Relaxed structures from a DFT study of Zn on Ga's site in GaN (P63mc)

They can include metastable forms and reference structures, such as a clean host or a free molecule. Learned potentials proposed many of the starting structures, and made any amorphous part.

A periodic cell (Ga35N36Zn, charge -1), relaxed in r2SCAN:
72
Lattice="9.5516 0 0 4.7758 8.2719 0 0 0 10.3689" pbc="T T T"
Zn 9.561 1.843 0.007
N 9.555 7.351 1.95
N 3.188 1.836 1.954
N 6.37 1.836 1.953
N 9.554 1.836 2.024
N 4.779 4.594 1.953
N 7.964 4.595 1.954
N 11.147 4.595 1.954
N 6.372 7.352 1.954
N 12.738 7.351 1.953
Ga 1.583 0.925 2.589
Ga 4.779 0.919 2.583
Ga 7.975 0.925 2.589
Ga 3.184 3.673 2.584
Ga 6.375 3.673 2.584
Ga 9.555 3.661 2.589
Ga 4.779 6.436 2.583
Ga 7.961 6.431 2.583
Ga 11.148 6.431 2.583
N 4.782 0.92 4.54
N 3.191 3.679 4.541
N 6.374 3.679 4.541
N 4.782 6.435 4.54
N 7.967 6.436 4.54
N 11.149 6.436 4.54
N 1.604 0.918 4.553
N 7.961 0.918 4.553
N 9.558 3.686 4.553
Ga 3.19 1.839 5.185
Ga 6.374 1.839 5.185
Ga 9.558 1.841 5.183
Ga 4.782 4.598 5.183
Ga 7.966 4.598 5.185
Ga 11.149 4.598 5.185
Ga 6.375 7.355 5.185
Ga 9.558 7.355 5.184
Ga 12.741 7.356 5.185
N 3.191 1.84 7.131
N 6.367 1.839 7.131
N 9.555 1.836 7.132
N 4.779 4.594 7.135
N 7.959 4.596 7.131
N 11.151 4.595 7.131
N 6.37 7.347 7.131
N 12.739 7.346 7.131
N 9.555 7.351 7.137
Ga 1.595 0.918 7.793
Ga 4.779 0.92 7.783
Ga 7.963 0.918 7.792
Ga 3.186 3.674 7.78
Ga 6.373 3.674 7.779
Ga 9.555 3.674 7.793
Ga 4.779 6.434 7.779
Ga 7.96 6.431 7.784
Ga 11.149 6.431 7.784
N 1.652 0.892 9.708
N 4.784 0.924 9.73
N 7.917 0.893 9.707
N 3.194 3.68 9.731
N 6.374 3.68 9.73
N 9.56 3.739 9.708
N 4.784 6.434 9.73
N 7.967 6.436 9.73
N 11.153 6.436 9.731
Ga 3.18 1.832 10.362
Ga 6.388 1.833 10.361
Ga 4.784 4.599 10.366
Ga 7.982 4.593 10.361
Ga 11.138 4.593 10.361
Ga 6.378 7.371 10.361
Ga 9.559 7.356 10.36
Ga 12.742 7.371 10.361

A periodic cell (Ga35N36Zn, charge +1), relaxed in r2SCAN:
72
Lattice="9.5516 0 0 4.7758 8.2719 0 0 0 10.3689" pbc="T T T"
Zn 9.57 1.855 0.002
N 3.181 1.835 1.943
N 6.368 1.838 1.94
N 4.77 4.59 1.941
N 7.957 4.597 1.942
N 11.141 4.595 1.943
N 6.367 7.348 1.943
N 9.551 7.352 1.94
N 12.736 7.352 1.941
N 9.555 1.84 1.986
Ga 1.576 0.912 2.587
Ga 4.772 0.912 2.584
Ga 7.963 0.917 2.586
Ga 3.175 3.67 2.586
Ga 6.365 3.675 2.583
Ga 9.54 3.664 2.587
Ga 4.773 6.428 2.583
Ga 7.955 6.43 2.584
Ga 11.137 6.431 2.584
N 1.6 0.917 4.541
N 4.78 0.921 4.533
N 7.96 0.919 4.537
N 3.186 3.678 4.535
N 6.369 3.68 4.531
N 9.554 3.686 4.54
N 4.78 6.433 4.531
N 7.965 6.437 4.533
N 11.147 6.437 4.533
Ga 3.189 1.841 5.175
Ga 6.373 1.845 5.171
Ga 9.561 1.844 5.168
Ga 4.78 4.598 5.175
Ga 7.963 4.601 5.173
Ga 11.148 4.6 5.175
Ga 6.374 7.353 5.174
Ga 9.556 7.356 5.175
Ga 12.743 7.353 5.172
N 3.181 1.835 7.125
N 6.359 1.837 7.121
N 9.548 1.835 7.119
N 4.768 4.589 7.127
N 7.949 4.594 7.12
N 11.141 4.593 7.125
N 6.361 7.342 7.12
N 9.548 7.349 7.127
N 12.732 7.344 7.121
Ga 1.583 0.906 7.769
Ga 4.77 0.913 7.764
Ga 7.953 0.912 7.757
Ga 3.175 3.669 7.768
Ga 6.362 3.673 7.764
Ga 9.538 3.673 7.771
Ga 4.771 6.427 7.764
Ga 7.952 6.428 7.766
Ga 11.137 6.428 7.765
N 1.633 0.887 9.696
N 4.782 0.924 9.717
N 7.923 0.897 9.687
N 3.185 3.677 9.719
N 6.37 3.683 9.717
N 9.546 3.728 9.696
N 4.782 6.433 9.717
N 7.967 6.439 9.716
N 11.149 6.439 9.717
Ga 3.181 1.844 10.368
Ga 6.387 1.855 10.365
Ga 4.782 4.6 10.364
Ga 7.974 4.606 10.361
Ga 11.145 4.594 10.367
Ga 6.381 7.36 10.362
Ga 9.558 7.357 10.361
Ga 12.756 7.361 10.364

A periodic cell (Ga35N36Zn, charge +1, atomic moments summing to 1.6 μB), relaxed in r2SCAN:
72
Lattice="9.5516 0 0 4.7758 8.2719 0 0 0 10.3689" pbc="T T T"
Ga 3.187 1.844 0.002
Zn 9.575 1.841 0.007
Ga 6.383 1.853 0.007
Ga 4.783 4.598 0.003
Ga 7.969 4.602 0.006
Ga 11.153 4.596 0.007
Ga 9.558 7.355 0.001
Ga 12.752 7.351 0.004
N 3.187 1.84 1.95
N 6.369 1.842 1.954
N 9.551 1.85 2.002
N 4.778 4.596 1.952
N 7.96 4.601 1.957
N 11.146 4.599 1.955
N 6.371 7.354 1.951
N 9.555 7.354 1.951
N 12.739 7.356 1.953
Ga 1.593 0.919 2.585
Ga 4.779 0.917 2.591
Ga 7.961 0.921 2.592
Ga 3.185 3.677 2.592
Ga 6.371 3.679 2.594
Ga 9.55 3.679 2.598
Ga 4.78 6.434 2.59
Ga 7.963 6.437 2.592
Ga 11.145 6.436 2.592
N 1.599 0.922 4.544
N 4.782 0.922 4.543
N 7.965 0.922 4.549
N 3.19 3.681 4.544
N 6.374 3.68 4.547
N 4.782 6.436 4.541
N 7.967 6.438 4.545
N 11.15 6.438 4.545
N 9.558 3.685 4.555
Ga 3.192 1.842 5.178
Ga 6.374 1.843 5.181
Ga 9.56 1.842 5.18
Ga 4.782 4.598 5.182
Ga 7.965 4.6 5.185
Ga 11.151 4.599 5.184
Ga 6.374 7.352 5.178
Ga 9.558 7.356 5.183
Ga 12.743 7.352 5.179
N 3.189 1.836 7.132
N 6.37 1.836 7.136
N 9.557 1.831 7.135
N 4.778 4.59 7.136
N 7.962 4.591 7.139
N 11.147 4.59 7.139
N 6.371 7.342 7.128
N 9.555 7.349 7.136
N 12.739 7.344 7.131
Ga 1.602 0.905 7.773
Ga 4.78 0.914 7.769
Ga 7.964 0.91 7.767
Ga 3.187 3.671 7.774
Ga 6.37 3.674 7.775
Ga 9.553 3.666 7.779
Ga 4.78 6.428 7.77
Ga 7.964 6.429 7.774
Ga 11.145 6.429 7.771
N 1.637 0.891 9.706
N 4.786 0.922 9.725
N 7.926 0.895 9.707
N 3.19 3.679 9.728
N 6.374 3.682 9.729
N 9.554 3.728 9.72
N 4.784 6.434 9.726
N 7.97 6.437 9.726
N 11.151 6.438 9.726
Ga 6.378 7.354 10.367

A periodic cell (Ga35N36Zn, charge +3), relaxed in r2SCAN:
72
Lattice="9.5516 0 0 4.7758 8.2719 0 0 0 10.3689" pbc="T T T"
Ga 4.784 4.51 0.048
Ga 7.965 4.677 0.015
Ga 11.145 4.676 0.015
Ga 9.556 7.361 0.04
Ga 3.384 1.981 0.13
Ga 6.177 1.981 0.125
Ga 6.288 7.199 0.058
Ga 12.826 7.185 0.056
Zn 9.56 2.25 0.231
N 3.176 1.822 1.98
N 6.381 1.823 1.976
N 4.778 4.553 1.98
N 7.955 4.615 1.955
N 11.151 4.615 1.955
N 6.351 7.348 1.961
N 12.756 7.344 1.958
N 9.553 7.355 1.971
N 9.556 1.864 2.064
Ga 1.578 0.899 2.627
Ga 7.98 0.896 2.62
Ga 3.162 3.694 2.643
Ga 6.393 3.694 2.644
Ga 9.552 3.738 2.645
Ga 4.779 6.402 2.632
Ga 7.961 6.444 2.62
Ga 11.145 6.444 2.62
Ga 4.778 0.885 2.655
N 1.597 0.925 4.56
N 4.781 0.938 4.58
N 7.965 0.926 4.556
N 3.179 3.678 4.572
N 6.383 3.678 4.572
N 9.556 3.749 4.561
N 4.782 6.423 4.565
N 7.959 6.462 4.56
N 11.155 6.462 4.56
Ga 9.555 1.903 5.095
Ga 3.181 1.847 5.19
Ga 6.379 1.847 5.189
Ga 4.78 4.584 5.191
Ga 7.957 4.632 5.201
Ga 11.156 4.632 5.2
Ga 6.364 7.357 5.176
Ga 9.556 7.36 5.198
Ga 12.751 7.359 5.174
N 9.545 1.955 7.025
N 4.776 4.547 7.138
N 7.935 4.643 7.146
N 11.166 4.642 7.145
N 3.159 1.827 7.183
N 6.388 1.828 7.179
N 6.338 7.357 7.157
N 9.552 7.368 7.151
N 12.766 7.356 7.158
Ga 1.506 0.961 7.579
Ga 8.035 0.96 7.583
Ga 9.55 3.76 7.733
Ga 4.774 0.918 7.755
Ga 3.167 3.681 7.758
Ga 6.383 3.681 7.758
Ga 4.778 6.364 7.76
Ga 7.955 6.471 7.776
Ga 11.147 6.47 7.774
N 0.649 0.538 9.45
N 8.884 0.522 9.443
N 4.781 0.928 9.73
N 3.139 3.656 9.725
N 6.425 3.655 9.722
N 9.554 3.864 9.66
N 4.786 6.233 9.718
N 7.936 6.527 9.733
N 11.174 6.524 9.732

A periodic cell (Ga35N36Zn, atomic moments summing to 0.8 μB), relaxed in r2SCAN:
72
Lattice="9.5516 0 0 4.7758 8.2719 0 0 0 10.3689" pbc="T T T"
Ga 3.184 1.841 0.001
Ga 6.39 1.853 0.004
Zn 9.58 1.854 0.013
Ga 4.785 4.597 0
Ga 11.146 4.592 -0.001
Ga 12.759 7.356 0.003
N 3.187 1.833 1.95
N 4.778 4.59 1.95
N 7.964 4.595 1.95
N 11.147 4.593 1.949
N 9.558 7.35 1.948
N 6.373 1.836 1.951
N 9.557 1.836 2.003
N 6.374 7.347 1.951
N 12.741 7.35 1.951
Ga 1.584 0.915 2.591
Ga 4.78 0.914 2.588
Ga 7.973 0.919 2.594
Ga 3.184 3.671 2.589
Ga 6.374 3.675 2.588
Ga 9.551 3.663 2.59
Ga 4.782 6.43 2.588
Ga 7.964 6.43 2.587
Ga 11.147 6.43 2.588
N 1.605 0.916 4.549
N 4.784 0.921 4.54
N 7.963 0.918 4.55
N 3.192 3.678 4.54
N 6.375 3.678 4.539
N 9.559 3.684 4.548
N 4.784 6.433 4.54
N 7.969 6.436 4.539
N 11.152 6.436 4.54
Ga 3.192 1.839 5.18
Ga 6.375 1.841 5.179
Ga 9.562 1.842 5.174
Ga 4.783 4.597 5.18
Ga 7.967 4.599 5.18
Ga 11.15 4.597 5.18
Ga 6.377 7.353 5.18
Ga 9.559 7.354 5.18
Ga 12.744 7.353 5.179
N 3.19 1.835 7.131
N 6.368 1.837 7.13
N 9.557 1.834 7.128
N 4.777 4.589 7.134
N 7.959 4.593 7.127
N 11.15 4.592 7.13
N 6.37 7.342 7.128
N 9.556 7.348 7.134
N 12.74 7.343 7.13
Ga 1.595 0.909 7.774
Ga 4.78 0.915 7.769
Ga 7.965 0.914 7.763
Ga 3.185 3.671 7.772
Ga 6.372 3.675 7.77
Ga 9.552 3.674 7.778
Ga 4.781 6.428 7.77
Ga 7.962 6.428 7.773
Ga 11.148 6.428 7.771
N 1.641 0.884 9.701
N 4.79 0.922 9.724
N 7.924 0.892 9.696
N 3.191 3.676 9.726
N 6.376 3.682 9.724
N 9.552 3.728 9.702
N 4.788 6.431 9.725
N 7.972 6.437 9.724
N 11.156 6.439 9.725
Ga 7.979 4.601 10.365
Ga 6.383 7.358 10.367
Ga 9.561 7.354 10.366

A periodic cell (Ga35N36Zn, charge +2, atomic moments summing to 0.7 μB), relaxed in r2SCAN:
72
Lattice="9.5516 0 0 4.7758 8.2719 0 0 0 10.3689" pbc="T T T"
Ga 4.783 4.52 0.041
Ga 7.963 4.687 0.009
Ga 11.147 4.683 0.009
Ga 12.845 7.244 0.03
Ga 6.273 7.255 0.028
Ga 9.557 7.363 0.026
Ga 3.361 1.973 0.118
Ga 6.21 1.971 0.113
Zn 9.55 2.216 0.213
N 6.351 7.354 1.95
N 12.755 7.35 1.949
N 3.177 1.823 1.976
N 6.38 1.823 1.975
N 4.777 4.553 1.977
N 7.952 4.618 1.953
N 11.151 4.617 1.953
N 9.553 7.357 1.962
N 9.552 1.877 2.081
Ga 1.568 0.904 2.618
Ga 4.778 0.888 2.649
Ga 7.986 0.902 2.617
Ga 3.161 3.692 2.639
Ga 6.392 3.691 2.639
Ga 9.551 3.736 2.641
Ga 4.778 6.409 2.614
Ga 7.955 6.449 2.607
Ga 11.15 6.448 2.608
N 4.781 6.416 4.549
N 7.96 6.455 4.547
N 11.152 6.455 4.548
N 1.597 0.919 4.555
N 4.78 0.937 4.582
N 7.964 0.918 4.554
N 3.178 3.67 4.572
N 6.383 3.669 4.572
N 9.556 3.741 4.563
Ga 9.555 1.891 5.109
Ga 3.172 1.836 5.205
Ga 6.389 1.835 5.205
Ga 4.78 4.581 5.19
Ga 7.958 4.628 5.201
Ga 11.153 4.627 5.201
Ga 6.363 7.35 5.177
Ga 9.556 7.355 5.191
Ga 12.749 7.351 5.177
N 9.544 1.939 7.032
N 4.775 4.542 7.138
N 7.94 4.633 7.145
N 11.16 4.631 7.146
N 6.341 7.343 7.131
N 12.761 7.34 7.131
N 9.551 7.36 7.145
N 3.147 1.812 7.195
N 6.402 1.812 7.194
Ga 1.487 0.929 7.646
Ga 8.057 0.924 7.653
Ga 4.775 0.913 7.755
Ga 3.164 3.672 7.758
Ga 6.385 3.672 7.758
Ga 9.549 3.74 7.751
Ga 4.776 6.374 7.76
Ga 7.948 6.466 7.77
Ga 11.154 6.465 7.77
N 0.713 0.606 9.499
N 8.843 0.585 9.498
N 4.784 0.934 9.73
N 3.142 3.66 9.725
N 6.421 3.66 9.723
N 9.554 3.879 9.676
N 4.786 6.243 9.713
N 7.929 6.538 9.73
N 11.186 6.538 9.73

A periodic cell (Ga69N70Zn, charge -1), relaxed in r2SCAN:
140
Lattice="9.5516 5.5146 -5.1844 3.1839 11.0292 5.1844 11.1435 -2.7573 5.1844" pbc="T T T"
N 7.958 4.594 -3.227
N 11.145 4.594 -3.228
N 9.551 7.353 -3.155
Ga 6.37 3.679 -2.59
Ga 9.551 3.683 -2.595
Ga 7.97 6.441 -2.592
Ga 11.131 6.442 -2.593
N 1.65 0.887 -0.658
N 6.367 3.674 -0.635
N 9.551 3.677 -0.639
N 12.732 3.676 -0.641
N 15.904 3.677 -0.635
N 7.953 6.429 -0.625
N 11.152 6.429 -0.625
N 14.328 6.434 -0.633
N 9.552 9.199 -0.625
N 12.734 9.189 -0.634
N 11.144 11.948 -0.633
Ga 3.174 1.829 -0.002
Ga 6.373 1.837 0.006
Ga 9.554 1.839 -0.001
Ga 12.738 1.839 -0.001
Ga 4.772 4.593 0.003
Ga 7.957 4.595 0.001
Ga 11.143 4.595 0.001
Ga 14.322 4.594 0.003
Ga 17.521 4.587 -0.002
Ga 6.366 7.351 0.001
Ga 9.552 7.353 -0.011
Ga 12.734 7.351 0.005
Ga 15.924 7.351 0.001
Ga 7.959 10.11 0.001
Ga 11.141 10.11 0.005
Ga 14.325 10.109 0.001
Ga 12.736 12.872 0.002
N 9.549 1.839 1.946
N 12.741 1.841 1.946
N 4.776 -0.918 1.955
N 3.187 1.839 1.959
N 6.368 1.839 1.959
N 15.921 1.84 1.956
N 1.593 4.599 1.959
N 4.775 4.596 1.958
N 7.959 4.595 1.956
N 11.144 4.593 1.957
N 14.326 4.598 1.956
N 17.508 4.596 1.957
N 6.366 7.354 1.956
N 9.553 7.354 1.952
N 12.737 7.355 1.959
N 15.92 7.355 1.955
N 19.102 7.356 1.956
N 7.957 10.113 1.957
N 11.146 10.112 1.959
N 14.328 10.111 1.954
N 17.511 10.113 1.954
N 9.552 12.866 1.956
N 12.737 12.868 1.955
N 15.921 12.867 1.954
Ga 4.772 0.921 2.596
Ga 7.964 0.918 2.597
Ga 11.146 0.921 2.612
Ga 14.326 0.919 2.596
Ga 3.178 3.674 2.593
Ga 6.368 3.677 2.595
Ga 9.552 3.672 2.596
Ga 12.737 3.673 2.599
Ga 15.922 3.679 2.594
Ga 4.776 6.435 2.596
Ga 7.961 6.435 2.589
Ga 11.143 6.433 2.592
Ga 14.329 6.434 2.595
Ga 17.516 6.432 2.589
Ga 20.695 6.421 2.592
Ga 6.363 9.195 2.596
Ga 9.55 9.192 2.592
Ga 12.737 9.193 2.598
Ga 15.92 9.192 2.594
Ga 19.105 9.188 2.59
Ga 14.328 11.949 2.594
Ga 7.957 11.952 2.6
Ga 11.144 11.951 2.596
Ga 17.514 11.951 2.593
Ga 15.917 14.71 2.59
N 9.494 -1.872 4.527
N 7.958 0.92 4.548
N 14.33 0.92 4.549
N 11.145 0.984 4.526
N 6.367 3.678 4.549
N 9.546 3.687 4.548
N 15.918 3.676 4.55
N 4.777 6.431 4.549
N 7.963 6.434 4.545
N 11.145 6.435 4.545
N 14.331 6.437 4.546
N 17.512 6.432 4.546
N 3.185 9.188 4.549
N 6.375 9.179 4.548
N 9.554 9.19 4.545
N 12.738 9.192 4.547
N 15.921 9.193 4.544
N 19.102 9.187 4.544
N 11.149 11.948 4.546
N 14.33 11.948 4.544
N 17.512 11.948 4.542
N 20.689 11.934 4.549
N 12.745 3.689 4.551
N 7.976 11.95 4.551
Zn 11.143 -0.919 5.193
Ga 9.567 1.833 5.181
Ga 12.722 1.834 5.183
Ga 7.961 4.598 5.185
Ga 11.145 4.594 5.185
Ga 14.329 4.601 5.19
Ga 6.371 7.353 5.185
Ga 9.555 7.354 5.187
Ga 12.737 7.353 5.187
Ga 15.921 7.355 5.184
Ga 4.779 10.126 5.181
Ga 7.959 10.113 5.185
Ga 11.145 10.111 5.188
Ga 14.329 10.111 5.195
Ga 17.514 10.112 5.183
Ga 20.691 10.106 5.188
Ga 19.105 12.868 5.186
Ga 22.284 12.881 5.182
N 11.144 4.596 7.139
N 14.328 4.597 7.143
N 12.736 7.35 7.133
N 9.554 7.355 7.14
N 15.918 7.351 7.131
N 11.14 10.113 7.133
N 14.328 10.112 7.138
N 17.516 10.114 7.13
Ga 12.735 3.674 7.781
Ga 11.148 6.435 7.784
Ga 14.328 6.439 7.782
Ga 9.553 9.195 7.783
Ga 12.736 9.192 7.797
Ga 15.921 9.194 7.797

A periodic cell (Ga69N70Zn, atomic moments summing to 0.8 μB), relaxed in r2SCAN:
140
Lattice="9.5516 5.5146 -5.1844 3.1839 11.0292 5.1844 11.1435 -2.7573 5.1844" pbc="T T T"
N 7.959 4.597 -3.227
N 11.149 4.595 -3.23
N 9.553 7.352 -3.171
Ga 6.368 3.679 -2.586
Ga 9.555 3.683 -2.591
Ga 7.968 6.442 -2.585
Ga 11.132 6.438 -2.588
N 1.636 0.888 -0.659
N 6.367 3.675 -0.634
N 9.553 3.676 -0.639
N 12.737 3.673 -0.641
N 15.91 3.676 -0.634
N 7.951 6.428 -0.628
N 11.152 6.428 -0.628
N 14.33 6.435 -0.632
N 9.551 9.2 -0.628
N 12.736 9.191 -0.631
N 11.149 11.949 -0.632
Ga 3.179 1.826 0.004
Ga 6.375 1.839 0.008
Ga 9.553 1.837 -0.005
Ga 12.738 1.836 -0.005
Ga 4.774 4.592 0.007
Ga 7.96 4.593 0.003
Ga 11.146 4.594 0
Ga 14.321 4.598 0.005
Ga 17.516 4.598 0.003
Ga 6.366 7.353 0.002
Ga 9.553 7.352 -0.014
Ga 12.735 7.351 0.004
Ga 15.924 7.354 0.003
Ga 7.96 10.113 0
Ga 11.143 10.11 0.005
Ga 14.329 10.11 0.003
Ga 12.743 12.872 0.003
N 9.549 1.839 1.942
N 12.737 1.836 1.945
N 9.552 7.354 1.945
N 4.782 -0.919 1.957
N 3.187 1.837 1.958
N 6.37 1.838 1.96
N 15.916 1.836 1.958
N 1.59 4.596 1.959
N 4.773 4.595 1.96
N 7.96 4.595 1.956
N 11.143 4.593 1.955
N 14.323 4.592 1.959
N 17.508 4.595 1.956
N 6.366 7.356 1.955
N 12.736 7.354 1.958
N 15.92 7.352 1.956
N 19.104 7.358 1.954
N 7.957 10.113 1.953
N 11.144 10.112 1.958
N 14.328 10.111 1.956
N 17.512 10.113 1.954
N 9.549 12.868 1.958
N 12.736 12.871 1.955
N 15.923 12.867 1.954
Ga 4.775 0.919 2.598
Ga 7.965 0.919 2.596
Ga 11.139 0.921 2.601
Ga 14.321 0.915 2.598
Ga 3.178 3.673 2.599
Ga 6.368 3.677 2.597
Ga 9.551 3.672 2.594
Ga 12.73 3.669 2.597
Ga 15.919 3.676 2.597
Ga 4.777 6.435 2.597
Ga 7.961 6.435 2.589
Ga 11.14 6.433 2.589
Ga 14.327 6.433 2.593
Ga 17.516 6.434 2.592
Ga 20.69 6.421 2.597
Ga 6.364 9.196 2.596
Ga 9.549 9.191 2.59
Ga 12.736 9.192 2.594
Ga 15.921 9.192 2.59
Ga 19.106 9.193 2.589
Ga 7.952 11.95 2.6
Ga 11.144 11.951 2.594
Ga 14.329 11.951 2.591
Ga 17.516 11.952 2.588
Ga 15.922 14.708 2.59
N 9.502 -1.861 4.522
N 7.96 0.921 4.549
N 11.132 0.973 4.523
N 6.368 3.677 4.55
N 9.546 3.69 4.547
N 15.918 3.673 4.55
N 4.779 6.431 4.55
N 7.966 6.434 4.542
N 11.147 6.433 4.544
N 14.327 6.43 4.544
N 17.512 6.434 4.545
N 6.38 9.175 4.548
N 9.555 9.19 4.544
N 12.737 9.19 4.546
N 15.92 9.19 4.542
N 19.106 9.194 4.542
N 11.146 11.948 4.543
N 14.33 11.946 4.541
N 17.518 11.95 4.541
N 14.327 0.914 4.552
N 12.74 3.678 4.552
N 3.193 9.192 4.55
N 7.975 11.949 4.551
N 20.7 11.945 4.552
Zn 11.163 -0.91 5.204
Ga 9.561 1.845 5.182
Ga 12.727 1.828 5.19
Ga 7.959 4.6 5.185
Ga 11.144 4.595 5.187
Ga 14.33 4.595 5.193
Ga 6.375 7.348 5.185
Ga 9.555 7.354 5.185
Ga 12.738 7.352 5.184
Ga 15.919 7.351 5.18
Ga 4.794 10.121 5.182
Ga 7.961 10.11 5.186
Ga 11.144 10.112 5.183
Ga 14.329 10.11 5.184
Ga 17.513 10.111 5.179
Ga 20.698 10.106 5.19
Ga 19.108 12.868 5.189
Ga 22.302 12.878 5.189
N 11.148 4.601 7.142
N 14.328 4.598 7.145
N 9.559 7.356 7.14
N 12.741 7.354 7.133
N 15.92 7.352 7.126
N 11.144 10.114 7.13
N 14.33 10.111 7.132
N 17.512 10.112 7.127
Ga 12.736 3.675 7.783
Ga 11.152 6.44 7.783
Ga 14.333 6.44 7.782
Ga 9.559 9.195 7.782
Ga 12.738 9.196 7.781
Ga 15.921 9.189 7.791

A periodic cell (Ga35N36Zn, charge -1), relaxed in HSE06:
72
Lattice="9.5516 0 0 4.7758 8.2719 0 0 0 10.3689" pbc="T T T"
Zn 9.561 1.843 0.007
N 9.555 7.351 1.95
N 3.188 1.836 1.954
N 6.37 1.836 1.953
N 9.554 1.836 2.024
N 4.779 4.594 1.953
N 7.964 4.595 1.954
N 11.147 4.595 1.954
N 6.372 7.352 1.954
N 12.738 7.351 1.953
Ga 1.583 0.925 2.589
Ga 4.779 0.919 2.583
Ga 7.975 0.925 2.589
Ga 3.184 3.673 2.584
Ga 6.375 3.673 2.584
Ga 9.555 3.661 2.589
Ga 4.779 6.436 2.583
Ga 7.961 6.431 2.583
Ga 11.148 6.431 2.583
N 4.782 0.92 4.54
N 3.191 3.679 4.541
N 6.374 3.679 4.541
N 4.782 6.435 4.54
N 7.967 6.436 4.54
N 11.149 6.436 4.54
N 1.604 0.918 4.553
N 7.961 0.918 4.553
N 9.558 3.686 4.553
Ga 3.19 1.839 5.185
Ga 6.374 1.839 5.185
Ga 9.558 1.841 5.183
Ga 4.782 4.598 5.183
Ga 7.966 4.598 5.185
Ga 11.149 4.598 5.185
Ga 6.375 7.355 5.185
Ga 9.558 7.355 5.184
Ga 12.741 7.356 5.185
N 3.191 1.84 7.131
N 6.367 1.839 7.131
N 9.555 1.836 7.132
N 4.779 4.594 7.135
N 7.959 4.596 7.131
N 11.151 4.595 7.131
N 6.37 7.347 7.131
N 12.739 7.346 7.131
N 9.555 7.351 7.137
Ga 1.595 0.918 7.793
Ga 4.779 0.92 7.783
Ga 7.963 0.918 7.792
Ga 3.186 3.674 7.78
Ga 6.373 3.674 7.779
Ga 9.555 3.674 7.793
Ga 4.779 6.434 7.779
Ga 7.96 6.431 7.784
Ga 11.149 6.431 7.784
N 1.652 0.892 9.708
N 4.784 0.924 9.73
N 7.917 0.893 9.707
N 3.194 3.68 9.731
N 6.374 3.68 9.73
N 9.56 3.739 9.708
N 4.784 6.434 9.73
N 7.967 6.436 9.73
N 11.153 6.436 9.731
Ga 3.18 1.832 10.362
Ga 6.388 1.833 10.361
Ga 4.784 4.599 10.366
Ga 7.982 4.593 10.361
Ga 11.138 4.593 10.361
Ga 6.378 7.371 10.361
Ga 9.559 7.356 10.36
Ga 12.742 7.371 10.361

A periodic cell (Ga35N36Zn, net moment 1 μB), relaxed in HSE06:
72
Lattice="9.5516 0 0 4.7758 8.2719 0 0 0 10.3689" pbc="T T T"
Ga 3.184 1.848 0.006
Ga 6.378 1.871 0.018
Zn 9.601 1.872 0.028
Ga 4.784 4.599 0.002
Ga 7.978 4.607 0
Ga 11.146 4.593 0.002
Ga 12.762 7.338 0.015
Ga 6.386 7.354 0.001
Ga 9.562 7.354 0.001
N 3.185 1.836 1.952
N 6.372 1.839 1.958
N 9.553 1.836 2.019
N 4.779 4.593 1.952
N 7.963 4.597 1.954
N 11.146 4.594 1.952
N 6.374 7.35 1.954
N 9.558 7.353 1.951
N 12.741 7.351 1.957
Ga 1.585 0.917 2.598
Ga 4.778 0.917 2.592
Ga 7.971 0.921 2.604
Ga 3.185 3.675 2.591
Ga 6.374 3.681 2.593
Ga 9.551 3.668 2.597
Ga 4.784 6.432 2.592
Ga 7.965 6.433 2.59
Ga 11.147 6.431 2.591
N 4.786 0.922 4.544
N 3.193 3.679 4.543
N 6.376 3.68 4.545
N 4.786 6.434 4.543
N 7.971 6.438 4.542
N 11.153 6.437 4.543
N 1.606 0.918 4.555
N 7.964 0.918 4.559
N 9.561 3.686 4.555
Ga 3.193 1.841 5.18
Ga 6.375 1.843 5.18
Ga 9.563 1.843 5.176
Ga 4.784 4.598 5.18
Ga 7.968 4.601 5.181
Ga 11.153 4.599 5.181
Ga 6.379 7.353 5.18
Ga 9.561 7.355 5.18
Ga 12.745 7.352 5.18
N 3.192 1.839 7.133
N 6.369 1.841 7.135
N 9.559 1.838 7.135
N 4.778 4.591 7.135
N 7.959 4.596 7.13
N 11.152 4.595 7.132
N 6.372 7.344 7.129
N 12.742 7.344 7.133
N 9.557 7.351 7.136
Ga 7.967 0.917 7.746
Ga 1.6 0.911 7.77
Ga 4.781 0.918 7.768
Ga 3.186 3.675 7.774
Ga 6.373 3.68 7.772
Ga 9.553 3.682 7.777
Ga 4.784 6.43 7.771
Ga 7.963 6.431 7.775
Ga 11.149 6.431 7.771
N 1.644 0.879 9.699
N 4.793 0.923 9.727
N 7.902 0.879 9.693
N 3.191 3.679 9.729
N 6.377 3.687 9.728
N 9.549 3.738 9.701
N 4.79 6.433 9.727
N 7.975 6.441 9.727
N 11.157 6.443 9.727
